Relaxed structures: CuGaSe2

In CuGaSe2, one Ga atom in 8 was replaced by Ti, Hg or Tl. All runs used one cell of 32 atoms, in which the atoms and the lattice relaxed.

Ti substituting for Ga in CuGaSe2 (I-42d), 1 in 8, spin-polarized, relaxed in r2SCAN:
{"group": "I-4", "cell": {"a": 7.925, "c": 22.354}, "sites": [["Cu", "4e", 0, 0, 0.2524], ["Cu", "4f", 0, 0.5, 0.5006], ["Cu", "8g", 0.2496, 0.7498, 0.8746], ["Ga", "2a", 0, 0, 0], ["Ga", "2c", 0, 0.5, 0.25], ["Ga", "2d", 0, 0.5, 0.75], ["Ga", "8g", 0.2449, 0.247, 0.8739], ["Se", "8g", 0.0002, 0.7499, 0.3131], ["Se", "8g", 0.0014, 0.7454, 0.5648], ["Se", "8g", 0.0028, 0.2516, 0.0623], ["Se", "8g", 0.0047, 0.7546, 0.8109], ["Ti", "2b", 0, 0, 0.5]]}

Ti substituting for Ga in CuGaSe2 (I-42d), 1 in 8, spin-polarized, relaxed in PBEsol:
{"group": "I-4", "cell": {"a": 7.874, "c": 22.265}, "sites": [["Cu", "4e", 0, 0, 0.2519], ["Cu", "4f", 0, 0.5, 0.5002], ["Cu", "8g", 0.2492, 0.2497, 0.6251], ["Ga", "2a", 0, 0, 0], ["Ga", "2c", 0, 0.5, 0.25], ["Ga", "2d", 0, 0.5, 0.75], ["Ga", "8g", 0.2451, 0.2473, 0.8741], ["Se", "8g", 0.001, 0.2548, 0.5636], ["Se", "8g", 0.0026, 0.7527, 0.313], ["Se", "8g", 0.0051, 0.2537, 0.0623], ["Se", "8g", 0.0076, 0.7561, 0.8113], ["Ti", "2b", 0, 0, 0.5]]}

Ti substituting for Ga in CuGaSe2 (I-42d), 1 in 8, spin-polarized, relaxed in r2SCAN+D3(BJ)-ATM:
{"group": "I-4", "cell": {"a": 7.892, "c": 22.269}, "sites": [["Cu", "4e", 0, 0, 0.2526], ["Cu", "4f", 0, 0.5, 0.5006], ["Cu", "8g", 0.2495, 0.7498, 0.8746], ["Ga", "2a", 0, 0, 0], ["Ga", "2c", 0, 0.5, 0.25], ["Ga", "2d", 0, 0.5, 0.75], ["Ga", "8g", 0.2446, 0.2468, 0.8739], ["Se", "8g", 0.0003, 0.7499, 0.3132], ["Se", "8g", 0.0013, 0.7451, 0.5648], ["Se", "8g", 0.003, 0.2517, 0.0623], ["Se", "8g", 0.005, 0.7548, 0.8108], ["Ti", "2b", 0, 0, 0.5]]}

Hg substituting for Ga in CuGaSe2 (I-42d), 1 in 8, relaxed in r2SCAN:
{"group": "I-4", "cell": {"a": 7.933, "c": 22.51}, "sites": [["Cu", "4e", 0, 0, 0.2548], ["Cu", "4f", 0, 0.5, 0.501], ["Cu", "8g", 0.245, 0.754, 0.8728], ["Ga", "2a", 0, 0, 0], ["Ga", "2c", 0, 0.5, 0.25], ["Ga", "2d", 0, 0.5, 0.75], ["Ga", "8g", 0.2438, 0.2503, 0.8743], ["Hg", "2b", 0, 0, 0.5], ["Se", "8g", 0.0008, 0.7484, 0.314], ["Se", "8g", 0.0014, 0.2519, 0.0624], ["Se", "8g", 0.0017, 0.7581, 0.809], ["Se", "8g", 0.0045, 0.2679, 0.5683]]}

Hg substituting for Ga in CuGaSe2 (I-42d), 1 in 8, relaxed in PBEsol:
{"group": "I-4", "cell": {"a": 7.878, "c": 22.43}, "sites": [["Cu", "4e", 0, 0, 0.2547], ["Cu", "4f", 0, 0.5, 0.5005], ["Cu", "8g", 0.2444, 0.7547, 0.8729], ["Ga", "2a", 0, 0, 0], ["Ga", "2c", 0, 0.5, 0.25], ["Ga", "2d", 0, 0.5, 0.75], ["Ga", "8g", 0.2443, 0.2508, 0.8746], ["Hg", "2b", 0, 0, 0.5], ["Se", "8g", 0.0034, 0.7601, 0.8091], ["Se", "8g", 0.0034, 0.7507, 0.3141], ["Se", "8g", 0.0036, 0.2542, 0.0624], ["Se", "8g", 0.0071, 0.2689, 0.5678]]}

Hg substituting for Ga in CuGaSe2 (I-42d), 1 in 8, relaxed in r2SCAN+D3(BJ)-ATM:
{"group": "I-4", "cell": {"a": 7.898, "c": 22.426}, "sites": [["Cu", "4e", 0, 0, 0.255], ["Cu", "4f", 0, 0.5, 0.5008], ["Cu", "8g", 0.2448, 0.7544, 0.8727], ["Ga", "2a", 0, 0, 0], ["Ga", "2c", 0, 0.5, 0.25], ["Ga", "2d", 0, 0.5, 0.75], ["Ga", "8g", 0.2438, 0.2503, 0.8744], ["Hg", "2b", 0, 0, 0.5], ["Se", "8g", 0.001, 0.7484, 0.3141], ["Se", "8g", 0.0015, 0.252, 0.0624], ["Se", "8g", 0.0017, 0.7584, 0.8089], ["Se", "8g", 0.0048, 0.2681, 0.5683]]}

Tl substituting for Ga in CuGaSe2 (I-42d), 1 in 8, relaxed in r2SCAN:
{"group": "I-4", "cell": {"a": 7.977, "c": 22.407}, "sites": [["Cu", "4e", 0, 0, 0.2544], ["Cu", "4f", 0, 0.5, 0.0002], ["Cu", "8g", 0.2443, 0.2457, 0.1272], ["Ga", "2a", 0, 0, 0], ["Ga", "2c", 0, 0.5, 0.25], ["Ga", "2d", 0, 0.5, 0.75], ["Ga", "8g", 0.2448, 0.2468, 0.8732], ["Se", "8g", 0.0008, 0.7482, 0.3136], ["Se", "8g", 0.001, 0.2512, 0.0624], ["Se", "8g", 0.0019, 0.7568, 0.8092], ["Se", "8g", 0.0028, 0.2711, 0.5692], ["Tl", "2b", 0, 0, 0.5]]}

Tl substituting for Ga in CuGaSe2 (I-42d), 1 in 8, relaxed in PBEsol:
{"group": "I-4", "cell": {"a": 7.928, "c": 22.326}, "sites": [["Cu", "4e", 0, 0, 0.2541], ["Cu", "4f", 0, 0.5, 0.0006], ["Cu", "8g", 0.2441, 0.2458, 0.1271], ["Ga", "2a", 0, 0, 0], ["Ga", "2c", 0, 0.5, 0.25], ["Ga", "2d", 0, 0.5, 0.75], ["Ga", "8g", 0.2452, 0.2472, 0.8733], ["Se", "8g", 0.0032, 0.2535, 0.0625], ["Se", "8g", 0.0034, 0.7507, 0.3136], ["Se", "8g", 0.0039, 0.7589, 0.8093], ["Se", "8g", 0.0053, 0.273, 0.5689], ["Tl", "2b", 0, 0, 0.5]]}

Tl substituting for Ga in CuGaSe2 (I-42d), 1 in 8, relaxed in r2SCAN+D3(BJ)-ATM:
{"group": "I-4", "cell": {"a": 7.943, "c": 22.314}, "sites": [["Cu", "4e", 0, 0, 0.2545], ["Cu", "4f", 0, 0.5, 0.0004], ["Cu", "8g", 0.244, 0.2457, 0.1272], ["Ga", "2a", 0, 0, 0], ["Ga", "2c", 0, 0.5, 0.25], ["Ga", "2d", 0, 0.5, 0.75], ["Ga", "8g", 0.2448, 0.2468, 0.8732], ["Se", "8g", 0.001, 0.7483, 0.3136], ["Se", "8g", 0.0011, 0.2513, 0.0624], ["Se", "8g", 0.002, 0.757, 0.8092], ["Se", "8g", 0.0031, 0.2712, 0.5692], ["Tl", "2b", 0, 0, 0.5]]}
